Relaxed structures: HfN

Films of HfN with (001) faces were cut to different thicknesses. Each has the bulk's composition, and bare surfaces. The in-plane lattice was held at the bulk's, and all atoms relaxed.

The (001) surface of HfN (Fm-3m), 9.1 Å film, relaxed in PBE (GPAW):
8
Lattice="3.2165 0 0 0 3.2165 0 0 0 19.8017" pbc="T T F"
N 0 0 6.437
Hf 1.608 1.608 6.591
N 1.608 1.608 8.731
Hf 0 0 8.791
Hf 1.608 1.608 11.011
N 0 0 11.07
Hf 0 0 13.21
N 1.608 1.608 13.365
